Relaxed structures: HfCuZn

One point defect at a time was put into HfCuZn: Zn-on-Cu antisite; Cu-on-Hf antisite. The perfect cell has 36 atoms. Its lattice was held, and the atoms relaxed.

HfCuZn (P-6m2), relaxed in r2SCAN:
{"group": "P-6m2", "cell": {"a": 4.253, "c": 3.008}, "sites": [["Cu", "1d", "1/3", "2/3", 0.5], ["Hf", "1a", 0, 0, 0], ["Zn", "1f", "2/3", "1/3", 0.5]]}

A neutral Zn-on-Cu antisite in HfCuZn (P-6m2), 36-atom cell, relaxed in r2SCAN:
{"group": "P-6m2", "cell": {"a": 8.506, "c": 9.025}, "sites": [["Cu", "2g", 0, 0, 0.3018], ["Cu", "3j", 0.0019, 0.5009, 0], ["Cu", "6n", 0.5003, 0.0007, 0.3407], ["Hf", "1d", "1/3", "2/3", 0.5], ["Hf", "2h", "1/3", "2/3", 0.1663], ["Hf", "3k", 0.3192, 0.1596, 0.5], ["Hf", "6n", 0.3438, 0.1719, 0.1692], ["Zn", "1a", 0, 0, 0], ["Zn", "1e", "2/3", "1/3", 0], ["Zn", "2i", "2/3", "1/3", 0.3458], ["Zn", "3j", 0.1661, 0.3323, 0], ["Zn", "6n", 0.167, 0.334, 0.3304]]}

A neutral Zn-on-Cu antisite in HfCuZn (P-6m2), 36-atom cell, relaxed in PBEsol:
{"group": "P-6m2", "cell": {"a": 8.555, "c": 8.676}, "sites": [["Cu", "2g", 0, 0, 0.3309], ["Cu", "3j", 0.0006, 0.5003, 0], ["Cu", "6n", 0.0003, 0.5001, 0.3357], ["Hf", "1d", "1/3", "2/3", 0.5], ["Hf", "2h", "1/3", "2/3", 0.167], ["Hf", "3k", 0.3312, 0.1656, 0.5], ["Hf", "6n", 0.339, 0.1695, 0.1686], ["Zn", "1a", 0, 0, 0], ["Zn", "1e", "2/3", "1/3", 0], ["Zn", "2i", "2/3", "1/3", 0.3377], ["Zn", "3j", 0.1671, 0.3342, 0], ["Zn", "6n", 0.1665, 0.3329, 0.3315]]}

A neutral Cu-on-Hf antisite in HfCuZn (P-6m2), 36-atom cell, relaxed in r2SCAN:
{"group": "P-6m2", "cell": {"a": 8.506, "c": 9.025}, "sites": [["Cu", "1a", 0, 0, 0], ["Cu", "1f", "2/3", "1/3", 0.5], ["Cu", "2i", "2/3", "1/3", 0.1522], ["Cu", "3k", 0.1657, 0.3313, 0.5], ["Cu", "6n", 0.166, 0.3321, 0.1663], ["Hf", "2g", 0, 0, 0.3266], ["Hf", "3j", 0.0073, 0.5036, 0], ["Hf", "6n", 0.5018, 0.0036, 0.3337], ["Zn", "1d", "1/3", "2/3", 0.5], ["Zn", "2h", "1/3", "2/3", 0.1742], ["Zn", "3k", 0.3297, 0.1648, 0.5], ["Zn", "6n", 0.3279, 0.164, 0.159]]}

A neutral Cu-on-Hf antisite in HfCuZn (P-6m2), 36-atom cell, relaxed in PBEsol:
{"group": "P-6m2", "cell": {"a": 8.555, "c": 8.676}, "sites": [["Cu", "1a", 0, 0, 0], ["Cu", "1f", "2/3", "1/3", 0.5], ["Cu", "2i", "2/3", "1/3", 0.1581], ["Cu", "3k", 0.1652, 0.3304, 0.5], ["Cu", "6n", 0.1654, 0.3308, 0.163], ["Hf", "2g", 0, 0, 0.3257], ["Hf", "3j", 0.0036, 0.5018, 0], ["Hf", "6n", 0.5011, 0.0023, 0.3329], ["Zn", "1d", "1/3", "2/3", 0.5], ["Zn", "2h", "1/3", "2/3", 0.1697], ["Zn", "3k", 0.3296, 0.1648, 0.5], ["Zn", "6n", 0.3274, 0.1637, 0.1602]]}
